Relaxed structures: MgCdHg3S5

In MgCdHg3S5, one S atom in 20 (next to 1 Cd and 3 Hg) was replaced by Se or Br. All runs used one cell of 40 atoms, in which the atoms and the lattice relaxed.

Se substituting for S (next to 1 Cd and 3 Hg) in MgCdHg3S5 (R3m), 1 in 20, relaxed in r2SCAN:
{"group": "R3m", "cell": {"a": 8.323, "c": 50.762}, "sites": [["Cd", "3a", 0, 0, 0.7968], ["Cd", "9b", 0.1667, 0.3334, 0.1325], ["Hg", "3a", 0, 0, 0.2001], ["Hg", "3a", 0, 0, 0.399], ["Hg", "3a", 0, 0, 0.6033], ["Hg", "9b", 0.008, 0.504, 0.2012], ["Hg", "9b", 0.1671, 0.3343, 0.9353], ["Hg", "9b", 0.1673, 0.3346, 0.7316], ["Mg", "3a", 0, 0, 0.999], ["Mg", "9b", 0.0012, 0.5006, 0.9996], ["S", "3a", 0, 0, 0.0472], ["S", "3a", 0, 0, 0.2507], ["S", "3a", 0, 0, 0.4494], ["S", "3a", 0, 0, 0.6537], ["S", "9b", 0.0004, 0.5002, 0.8494], ["S", "9b", 0.0008, 0.5004, 0.0479], ["S", "9b", 0.002, 0.501, 0.2515], ["S", "9b", 0.1669, 0.3338, 0.9861], ["S", "9b", 0.168, 0.336, 0.7821], ["Se", "3a", 0, 0, 0.849]]}

Se substituting for S (next to 1 Cd and 3 Hg) in MgCdHg3S5 (R3m), 1 in 20, relaxed in PBEsol:
{"group": "R3m", "cell": {"a": 8.27, "c": 50.268}, "sites": [["Cd", "3a", 0, 0, 0.2031], ["Cd", "9b", 0.0001, 0.5, 0.2009], ["Hg", "3a", 0, 0, 0.3969], ["Hg", "3a", 0, 0, 0.601], ["Hg", "3a", 0, 0, 0.7999], ["Hg", "9b", 0.0007, 0.5004, 0.3982], ["Hg", "9b", 0.0013, 0.5006, 0.6017], ["Hg", "9b", 0.1709, 0.3419, 0.1323], ["Mg", "3a", 0, 0, 0.0011], ["Mg", "9b", 0.1672, 0.3345, 0.3338], ["S", "3a", 0, 0, 0.3465], ["S", "3a", 0, 0, 0.5504], ["S", "3a", 0, 0, 0.7493], ["S", "3a", 0, 0, 0.9524], ["S", "9b", 0.0005, 0.5002, 0.3474], ["S", "9b", 0.0026, 0.5013, 0.5511], ["S", "9b", 0.167, 0.334, 0.4839], ["S", "9b", 0.167, 0.3341, 0.285], ["S", "9b", 0.1677, 0.3353, 0.0819], ["Se", "3a", 0, 0, 0.1509]]}

Se substituting for S (next to 1 Cd and 3 Hg) in MgCdHg3S5 (R3m), 1 in 20, relaxed in HSE06:
{"group": "R3m", "cell": {"a": 8.323, "c": 50.733}, "sites": [["Cd", "3a", 0, 0, 0.797], ["Cd", "9b", 0.1667, 0.3335, 0.1325], ["Hg", "3a", 0, 0, 0.2003], ["Hg", "3a", 0, 0, 0.3988], ["Hg", "3a", 0, 0, 0.603], ["Hg", "9b", 0.0077, 0.5039, 0.2012], ["Hg", "9b", 0.167, 0.334, 0.9352], ["Hg", "9b", 0.1673, 0.3345, 0.7315], ["Mg", "3a", 0, 0, 0.9991], ["Mg", "9b", 0.001, 0.5005, 0.9997], ["S", "3a", 0, 0, 0.0474], ["S", "3a", 0, 0, 0.2509], ["S", "3a", 0, 0, 0.4493], ["S", "3a", 0, 0, 0.6534], ["S", "9b", 0.0005, 0.5002, 0.8496], ["S", "9b", 0.0006, 0.5003, 0.048], ["S", "9b", 0.0018, 0.5009, 0.2515], ["S", "9b", 0.1669, 0.3337, 0.9859], ["S", "9b", 0.168, 0.3359, 0.782], ["Se", "3a", 0, 0, 0.8492]]}

Br substituting for S (next to 1 Cd and 3 Hg) in MgCdHg3S5 (R3m), 1 in 20, relaxed in r2SCAN:
{"group": "R3m", "cell": {"a": 8.356, "c": 51.044}, "sites": [["Br", "3a", 0, 0, 0.1519], ["Cd", "3a", 0, 0, 0.2062], ["Cd", "9b", 0.0023, 0.5011, 0.202], ["Hg", "3a", 0, 0, 0.3962], ["Hg", "3a", 0, 0, 0.6022], ["Hg", "3a", 0, 0, 0.7982], ["Hg", "9b", 0.0013, 0.5007, 0.6024], ["Hg", "9b", 0.0029, 0.5014, 0.3972], ["Hg", "9b", 0.189, 0.378, 0.1301], ["Mg", "3a", 0, 0, 0.0005], ["Mg", "9b", 0.1671, 0.3342, 0.3334], ["S", "3a", 0, 0, 0.3461], ["S", "3a", 0, 0, 0.5514], ["S", "3a", 0, 0, 0.7487], ["S", "3a", 0, 0, 0.9525], ["S", "9b", 0.0002, 0.5001, 0.3467], ["S", "9b", 0.0003, 0.5002, 0.7482], ["S", "9b", 0.0035, 0.5017, 0.5516], ["S", "9b", 0.1667, 0.3333, 0.2854], ["S", "9b", 0.1691, 0.3382, 0.485]]}

Br substituting for S (next to 1 Cd and 3 Hg) in MgCdHg3S5 (R3m), 1 in 20, relaxed in PBEsol:
{"group": "R3m", "cell": {"a": 8.3, "c": 50.51}, "sites": [["Br", "3a", 0, 0, 0.8485], ["Cd", "3a", 0, 0, 0.794], ["Cd", "9b", 0.1679, 0.3358, 0.1314], ["Hg", "3a", 0, 0, 0.2017], ["Hg", "3a", 0, 0, 0.3978], ["Hg", "3a", 0, 0, 0.6034], ["Hg", "9b", 0.043, 0.5215, 0.2029], ["Hg", "9b", 0.1672, 0.3345, 0.731], ["Hg", "9b", 0.1679, 0.3358, 0.9358], ["Mg", "3a", 0, 0, 0.9994], ["Mg", "9b", 0.0008, 0.5004, 0.9998], ["S", "3a", 0, 0, 0.0479], ["S", "3a", 0, 0, 0.2513], ["S", "3a", 0, 0, 0.4487], ["S", "3a", 0, 0, 0.6536], ["S", "9b", 0.0054, 0.5027, 0.8484], ["S", "9b", 0.1667, 0.3334, 0.3817], ["S", "9b", 0.1667, 0.3334, 0.9864], ["S", "9b", 0.1668, 0.3336, 0.5851], ["S", "9b", 0.1684, 0.3367, 0.782]]}

Br substituting for S (next to 1 Cd and 3 Hg) in MgCdHg3S5 (R3m), 1 in 20, relaxed in HSE06:
{"group": "R3m", "cell": {"a": 8.36, "c": 51.005}, "sites": [["Br", "3a", 0, 0, 0.1519], ["Cd", "3a", 0, 0, 0.2065], ["Cd", "9b", 0.0023, 0.5011, 0.2018], ["Hg", "3a", 0, 0, 0.3963], ["Hg", "3a", 0, 0, 0.6021], ["Hg", "3a", 0, 0, 0.7983], ["Hg", "9b", 0.0015, 0.5007, 0.6025], ["Hg", "9b", 0.0027, 0.5014, 0.3974], ["Hg", "9b", 0.1875, 0.3751, 0.1302], ["Mg", "3a", 0, 0, 0.0006], ["Mg", "9b", 0.1672, 0.3344, 0.3334], ["S", "3a", 0, 0, 0.3463], ["S", "3a", 0, 0, 0.5514], ["S", "3a", 0, 0, 0.7487], ["S", "3a", 0, 0, 0.9524], ["S", "9b", 0.0003, 0.5001, 0.3469], ["S", "9b", 0.0037, 0.5019, 0.5516], ["S", "9b", 0.1667, 0.3334, 0.0815], ["S", "9b", 0.1667, 0.3335, 0.2852], ["S", "9b", 0.1687, 0.3374, 0.4846]]}
